Relaxed structures: MgZnO2

A uniaxial stress strained MgZnO2 along [100]. Positive strain is tensile. Indices refer to the conventional cell of the ordered crystal (P4/nmm). On the cubic axes of the simpler crystal in which Mg and Zn aren't told apart, [100] is of the type <110>. The atoms and the rest of the lattice relaxed, so that the only stress is the imposed one.

MgZnO2 (P4/nmm), relaxed in r2SCAN (VASP):
{"group": "P4/nmm", "origin": 2, "cell": {"a": 2.999, "c": 8.475}, "sites": [["Mg", "2c", 0.25, 0.25, 0.8748], ["O", "2c", 0.25, 0.25, 0.1219], ["O", "2c", 0.25, 0.25, 0.6276], ["Zn", "2c", 0.25, 0.25, 0.3745]]}

MgZnO2 (P4/nmm), relaxed in PBEsol (VASP):
{"group": "P4/nmm", "origin": 2, "cell": {"a": 3.003, "c": 8.478}, "sites": [["Mg", "2c", 0.25, 0.25, 0.8741], ["O", "2c", 0.25, 0.25, 0.1224], ["O", "2c", 0.25, 0.25, 0.6267], ["Zn", "2c", 0.25, 0.25, 0.3748]]}

MgZnO2 (P4/nmm), relaxed in rMS-RPBEl (VASP):
{"group": "P4/nmm", "origin": 2, "cell": {"a": 3.042, "c": 8.593}, "sites": [["Mg", "2c", 0.25, 0.25, 0.8738], ["O", "2c", 0.25, 0.25, 0.1224], ["O", "2c", 0.25, 0.25, 0.6269], ["Zn", "2c", 0.25, 0.25, 0.3751]]}

MgZnO2 (P4/nmm), -1.5% uniaxial strain along [100], relaxed in r2SCAN (VASP):
{"group": "Pmmn", "origin": 2, "cell": {"a": 2.954, "b": 3.003, "c": 8.527}, "sites": [["Mg", "2b", 0.25, 0.75, 0.1249], ["O", "2b", 0.25, 0.75, 0.3721], ["O", "2b", 0.25, 0.75, 0.8783], ["Zn", "2b", 0.25, 0.75, 0.6257]]}

MgZnO2 (P4/nmm), -1.5% uniaxial strain along [100], relaxed in PBEsol (VASP):
{"group": "Pmmn", "origin": 2, "cell": {"a": 2.958, "b": 3.009, "c": 8.529}, "sites": [["Mg", "2b", 0.25, 0.75, 0.1256], ["O", "2b", 0.25, 0.75, 0.3729], ["O", "2b", 0.25, 0.75, 0.8779], ["Zn", "2b", 0.25, 0.75, 0.6255]]}

MgZnO2 (P4/nmm), -1.5% uniaxial strain along [100], relaxed in rMS-RPBEl (VASP):
{"group": "Pmmn", "origin": 2, "cell": {"a": 2.997, "b": 3.044, "c": 8.643}, "sites": [["Mg", "2b", 0.25, 0.75, 0.1258], ["O", "2b", 0.25, 0.75, 0.3727], ["O", "2b", 0.25, 0.75, 0.8779], ["Zn", "2b", 0.25, 0.75, 0.6253]]}

MgZnO2 (P4/nmm), +1.5% uniaxial strain along [100], relaxed in r2SCAN (VASP):
{"group": "Pmmn", "origin": 2, "cell": {"a": 2.996, "b": 3.044, "c": 8.421}, "sites": [["Mg", "2b", 0.25, 0.75, 0.1255], ["O", "2b", 0.25, 0.75, 0.3727], ["O", "2b", 0.25, 0.75, 0.8778], ["Zn", "2b", 0.25, 0.75, 0.6252]]}

MgZnO2 (P4/nmm), +1.5% uniaxial strain along [100], relaxed in PBEsol (VASP):
{"group": "Pmmn", "origin": 2, "cell": {"a": 2.999, "b": 3.048, "c": 8.425}, "sites": [["Mg", "2b", 0.25, 0.75, 0.1262], ["O", "2b", 0.25, 0.75, 0.3736], ["O", "2b", 0.25, 0.75, 0.8774], ["Zn", "2b", 0.25, 0.75, 0.6249]]}

MgZnO2 (P4/nmm), +1.5% uniaxial strain along [100], relaxed in rMS-RPBEl (VASP):
{"group": "Pmmn", "origin": 2, "cell": {"a": 3.041, "b": 3.089, "c": 8.534}, "sites": [["Mg", "2b", 0.25, 0.75, 0.1266], ["O", "2b", 0.25, 0.75, 0.3736], ["O", "2b", 0.25, 0.75, 0.8772], ["Zn", "2b", 0.25, 0.75, 0.6242]]}

MgZnO2 (P4/nmm), +3% uniaxial strain along [100], relaxed in r2SCAN (VASP):
{"group": "Pmmn", "origin": 2, "cell": {"a": 2.994, "b": 3.089, "c": 8.368}, "sites": [["Mg", "2b", 0.25, 0.75, 0.1258], ["O", "2b", 0.25, 0.75, 0.3731], ["O", "2b", 0.25, 0.75, 0.8776], ["Zn", "2b", 0.25, 0.75, 0.625]]}

MgZnO2 (P4/nmm), +3% uniaxial strain along [100], relaxed in PBEsol (VASP):
{"group": "Pmmn", "origin": 2, "cell": {"a": 2.997, "b": 3.093, "c": 8.373}, "sites": [["Mg", "2b", 0.25, 0.75, 0.1264], ["O", "2b", 0.25, 0.75, 0.3739], ["O", "2b", 0.25, 0.75, 0.8772], ["Zn", "2b", 0.25, 0.75, 0.6247]]}

MgZnO2 (P4/nmm), +3% uniaxial strain along [100], relaxed in rMS-RPBEl (VASP):
{"group": "Pmmn", "origin": 2, "cell": {"a": 3.039, "b": 3.134, "c": 8.464}, "sites": [["Mg", "2b", 0.25, 0.75, 0.1267], ["O", "2b", 0.25, 0.75, 0.3738], ["O", "2b", 0.25, 0.75, 0.877], ["Zn", "2b", 0.25, 0.75, 0.6237]]}

MgZnO2 (P4/nmm), +3% uniaxial strain along [100], other dimensions held, relaxed in r2SCAN (VASP):
{"group": "Pmmn", "origin": 2, "cell": {"a": 2.999, "b": 3.089, "c": 8.474}, "sites": [["Mg", "2b", 0.25, 0.75, 0.1256], ["O", "2b", 0.25, 0.75, 0.3729], ["O", "2b", 0.25, 0.75, 0.8776], ["Zn", "2b", 0.25, 0.75, 0.6251]]}

MgZnO2 (P4/nmm), +3% uniaxial strain along [100], other dimensions held, relaxed in PBEsol (VASP):
{"group": "Pmmn", "origin": 2, "cell": {"a": 3.003, "b": 3.093, "c": 8.477}, "sites": [["Mg", "2b", 0.25, 0.75, 0.1264], ["O", "2b", 0.25, 0.75, 0.3739], ["O", "2b", 0.25, 0.75, 0.8772], ["Zn", "2b", 0.25, 0.75, 0.6247]]}

MgZnO2 (P4/nmm), +3% uniaxial strain along [100], other dimensions held, relaxed in rMS-RPBEl (VASP):
{"group": "Pmmn", "origin": 2, "cell": {"a": 3.043, "b": 3.134, "c": 8.589}, "sites": [["Mg", "2b", 0.25, 0.75, 0.1266], ["O", "2b", 0.25, 0.75, 0.3736], ["O", "2b", 0.25, 0.75, 0.8773], ["Zn", "2b", 0.25, 0.75, 0.6248]]}
